Computed properties of RhAsP (P21/c)

The starting structure is a calculated one, made by putting other elements into a structure from the Materials Project or the Crystallography Open Database and relaxing it with the learned potential PET-OMat.

Method
We optimised the atoms and lattice with plane-wave r2SCAN in VASP, keeping the symmetry. We then ran the hybrid HSE06 (VASP) on the result. For comparison we relaxed it with PBEsol (Quantum ESPRESSO).

Computing times, on virtual CPUs of a shared Intel Xeon server
Method | k-points | One run
r2SCAN (VASP) | 5×5×5 | not given
r2SCAN (GPAW) | 5×5×5 | 4.9 min on 8 CPUs
PBEsol (Quantum ESPRESSO) | 5×5×5 | not given
LAK (VASP) | 5×5×5 | not given
SCAN+rVV10 (VASP) | 5×5×5 | not given
HSE06 (VASP) | 3×3×3 | not given
HSEsol (VASP) | 3×3×3 | not given
One run is the wall time to compute the 12-atom cell from scratch, at fixed geometry with those k-points, plus any analysis of its bands, orbitals and charges, which differs between methods.

The formation energy's elemental references include orthorhombic P.

Structure
The crystal is monoclinic (P21/c). Its primitive cell in POSCAR format:
RhAsP
1.0
5.9408 0 -0.0084
0 5.9477 0
-2.3136 0 5.5327
P As Rh
4 4 4
Direct
0.1587 0.1281 0.8199
0.8413 0.8719 0.1801
0.8413 0.6281 0.6801
0.1587 0.3719 0.3199
0.3407 0.6222 0.1376
0.6593 0.3778 0.8624
0.6593 0.1222 0.3624
0.3407 0.8778 0.6376
0.2179 0.0089 0.2081
0.7821 0.9911 0.7919
0.7821 0.5089 0.2919
0.2179 0.4911 0.7081

Properties
Property | Method and value
Band gap (eV) | r2SCAN gives 0.61, HSE06 gives 0.90, PBEsol gives 0.53
Formation energy (eV/atom) | r2SCAN gives −0.675, PBEsol gives −0.655
Volume per atom (Å³) | r2SCAN gives 16.28, PBEsol gives 16.05
Bulk modulus (GPa) | PBEsol gives 169
Harmonic-mean electron mass (m_e) | r2SCAN gives 1.863, PBEsol gives 0.389
Harmonic-mean hole mass (m_e) | r2SCAN gives 0.26, PBEsol gives 0.24

In r2SCAN the gap is indirect; the conduction edge is mainly Rh d and P p.

Stability
At 0 K, PBEsol finds no imaginary vibration at the zone centre.